Relaxed structures: Ga2NAs

In Ga2NAs, every As atom was replaced by P or Sb. Each began in the structure of Ga2NAs, and the atoms and the lattice relaxed within its symmetry.

Ga2NAs (P3m1), relaxed in PBEsol+D3(BJ) (GPAW):
{"group": "P3m1", "cell": {"a": 3.575, "c": 11.933}, "sites": [["As", "1a", 0, 0, 0.9119], ["As", "1c", "2/3", "1/3", 0.2039], ["Ga", "1a", 0, 0, 0.296], ["Ga", "1a", 0, 0, 0.7054], ["Ga", "1c", "2/3", "1/3", 0.0027], ["Ga", "1c", "2/3", "1/3", 0.5018], ["N", "1a", 0, 0, 0.4615], ["N", "1c", "2/3", "1/3", 0.6667]]}

Ga2NAs (P3m1), relaxed in SOGGA11 (VASP):
{"group": "P3m1", "cell": {"a": 3.583, "c": 11.981}, "sites": [["As", "1a", 0, 0, 0.9103], ["As", "1c", "2/3", "1/3", 0.2047], ["Ga", "1a", 0, 0, 0.2986], ["Ga", "1a", 0, 0, 0.7024], ["Ga", "1c", "2/3", "1/3", 0.0029], ["Ga", "1c", "2/3", "1/3", 0.5033], ["N", "1a", 0, 0, 0.4619], ["N", "1c", "2/3", "1/3", 0.6658]]}

Ga2NAs (P3m1), relaxed in HISS (our DFT code):
{"group": "P3m1", "cell": {"a": 3.576, "c": 11.777}, "sites": [["As", "1a", 0, 0, 0.9146], ["As", "1c", "2/3", "1/3", 0.2053], ["Ga", "1a", 0, 0, 0.294], ["Ga", "1a", 0, 0, 0.7085], ["Ga", "1c", "2/3", "1/3", 0.0015], ["Ga", "1c", "2/3", "1/3", 0.5022], ["N", "1a", 0, 0, 0.4591], ["N", "1c", "2/3", "1/3", 0.6648]]}

Ga2NP (P3m1), relaxed in PBEsol+D3(BJ) (GPAW):
{"group": "P3m1", "cell": {"a": 3.513, "c": 11.653}, "sites": [["Ga", "1a", 0, 0, 0.2876], ["Ga", "1a", 0, 0, 0.7138], ["Ga", "1c", "2/3", "1/3", 0.0017], ["Ga", "1c", "2/3", "1/3", 0.5012], ["N", "1a", 0, 0, 0.4575], ["N", "1c", "2/3", "1/3", 0.6699], ["P", "1a", 0, 0, 0.9167], ["P", "1c", "2/3", "1/3", 0.2015]]}

Ga2NP (P3m1), relaxed in SOGGA11 (VASP):
{"group": "P3m1", "cell": {"a": 3.51, "c": 11.67}, "sites": [["Ga", "1a", 0, 0, 0.2892], ["Ga", "1a", 0, 0, 0.7123], ["Ga", "1c", "2/3", "1/3", 0.0016], ["Ga", "1c", "2/3", "1/3", 0.5022], ["N", "1a", 0, 0, 0.4575], ["N", "1c", "2/3", "1/3", 0.6692], ["P", "1a", 0, 0, 0.916], ["P", "1c", "2/3", "1/3", 0.202]]}

Ga2NP (P3m1), relaxed in HISS (our DFT code):
{"group": "P3m1", "cell": {"a": 3.497, "c": 11.526}, "sites": [["Ga", "1a", 0, 0, 0.2866], ["Ga", "1a", 0, 0, 0.7153], ["Ga", "1c", "2/3", "1/3", 0.0012], ["Ga", "1c", "2/3", "1/3", 0.5017], ["N", "1a", 0, 0, 0.4554], ["N", "1c", "2/3", "1/3", 0.6686], ["P", "1a", 0, 0, 0.9186], ["P", "1c", "2/3", "1/3", 0.2025]]}

Ga2NP (P3m1), relaxed in HSE06 (our DFT code):
{"group": "P3m1", "cell": {"a": 3.522, "c": 11.612}, "sites": [["Ga", "1a", 0, 0, 0.2871], ["Ga", "1a", 0, 0, 0.7146], ["Ga", "1c", "2/3", "1/3", 0.0014], ["Ga", "1c", "2/3", "1/3", 0.5016], ["N", "1a", 0, 0, 0.4557], ["N", "1c", "2/3", "1/3", 0.6686], ["P", "1a", 0, 0, 0.9184], ["P", "1c", "2/3", "1/3", 0.2025]]}

Ga2NP (P3m1), held on the lattice of Ga2NAs, relaxed in r2SCAN (our DFT code):
{"group": "P3m1", "cell": {"a": 3.598, "c": 11.887}, "sites": [["Ga", "1a", 0, 0, 0.2856], ["Ga", "1a", 0, 0, 0.7162], ["Ga", "1c", "2/3", "1/3", 0.0012], ["Ga", "1c", "2/3", "1/3", 0.5019], ["N", "1a", 0, 0, 0.4536], ["N", "1c", "2/3", "1/3", 0.6676], ["P", "1a", 0, 0, 0.9205], ["P", "1c", "2/3", "1/3", 0.2034]]}

Ga2NP (P3m1), held on the lattice of Ga2NAs, relaxed in PBEsol (our DFT code):
{"group": "P3m1", "cell": {"a": 3.585, "c": 11.915}, "sites": [["Ga", "1a", 0, 0, 0.2868], ["Ga", "1a", 0, 0, 0.7152], ["Ga", "1c", "2/3", "1/3", 0.0018], ["Ga", "1c", "2/3", "1/3", 0.5017], ["N", "1a", 0, 0, 0.4539], ["N", "1c", "2/3", "1/3", 0.6676], ["P", "1a", 0, 0, 0.9199], ["P", "1c", "2/3", "1/3", 0.203]]}

Ga2NP (P3m1), held on the lattice of Ga2NAs, relaxed in SOGGA11 (VASP):
{"group": "P3m1", "cell": {"a": 3.583, "c": 11.98}, "sites": [["Ga", "1a", 0, 0, 0.2898], ["Ga", "1a", 0, 0, 0.712], ["Ga", "1c", "2/3", "1/3", 0.0015], ["Ga", "1c", "2/3", "1/3", 0.5028], ["N", "1a", 0, 0, 0.4562], ["N", "1c", "2/3", "1/3", 0.6679], ["P", "1a", 0, 0, 0.9169], ["P", "1c", "2/3", "1/3", 0.2029]]}
